Computed properties of Li2MgZnH6 (R3)

This crystal was modelled from LiMgH3 (R3c) by replacing 50% of the Mg by Zn in an ordered pattern.

Method
r2SCAN: meta-GGA DFT (our DFT code), gave the structure
HSE06: hybrid DFT (VASP), relaxed for itself
PBEsol: plane-wave DFT (VASP), relaxed for itself

Computing times, on virtual CPUs of a shared Intel Xeon server
Method | k-points | One run
r2SCAN (our DFT code) | 6×6×6 | 33 s on 1 CPU
PBEsol (VASP) | 6×6×6 | not given
r2SCAN+D3(BJ) (our DFT code) | 6×6×6 | 21 s on 1 CPU
HISS (our DFT code) | 3×3×3 | 39 s on 1 CPU
HSE06 (VASP) | 3×3×3 | not given
RPA@r2SCAN (VASP) | n/a | not given
One run is the wall time to compute the 10-atom cell from scratch, at fixed geometry with those k-points, plus any analysis of its bands, orbitals and charges, which differs between methods. Semilocal runs correct the energies, forces and stresses of HISS (our DFT code) and HSE06 (VASP) for a coarse k-mesh, and a single run's time leaves them out. The RPA's time for a cell covers about twenty starts of its program, on the primitive cell and several k-meshes, which count as one run.

The HSE06 k-mesh is coarse, which can put its gap about 0.05 eV off.

Structure
The crystal is trigonal, R3 (No. 146, hexagonal axes), with a = 4.850 Å, c = 13.037 Å. Its sites are H 9b (0.0395, 0.3408, 0.2728), 9b (0.2995, 0.2871, 0.1098); Li 3a (0, 0, 0.0021), 3a (0, 0, 0.4980); Zn 3a (0, 0, 0.2092); Mg 3a (0, 0, 0.7098). Li has 6 H at 1.90 to 2.07 Å; Mg has 6 H at 1.89 to 2.03 Å; Zn has 6 H at 1.77 to 1.92 Å.

Properties
Property | r2SCAN | HSE06 | PBEsol
Band gap (eV) | 2.81 | 3.52 | 2.15
Formation energy (eV/atom) | −0.207 | −0.182 | −0.181
Volume per atom (Å³) | 8.85 | 8.87 | 8.72
Mean static permittivity | 14.0 | n/a | 14.4
Bulk modulus (GPa) | n/a | 45 | 46
Harmonic-mean electron mass (m_e) | 0.407 | 0.403 | 0.384

In r2SCAN the gap is indirect; the valence edge is mainly H s; the conduction edge is mainly Zn s and Mg s. VdW-DF2 in the program VASP disagrees on the volume per atom, giving 9.57 Å³. The cohesive energies that follow leave out zero-point motion and spin-orbit coupling. Auxiliary-field quantum Monte Carlo (AFQMC, in our DFT code with VASP) gives a cohesive energy of 2.25 ± 0.05 eV/atom at the r2SCAN geometry, while PBEsol gives 2.23, r2SCAN gives 2.24, Hartree-Fock gives 1.59 and the RPA on Hartree-Fock's orbitals gives 2.08.

Stability
At 0 K, r2SCAN finds no imaginary vibration at the zone centre, though vdW-DF2 in the program VASP finds it unstable against strain. The RPA's numerical error is about 5 meV per atom in a crystal with a clear gap and 15 in one without, or at times three times that, so it doesn't resolve smaller differences. In RPA@r2SCAN (VASP), at the r2SCAN geometry, this crystal's formation energy from the elements is −0.197 eV/atom.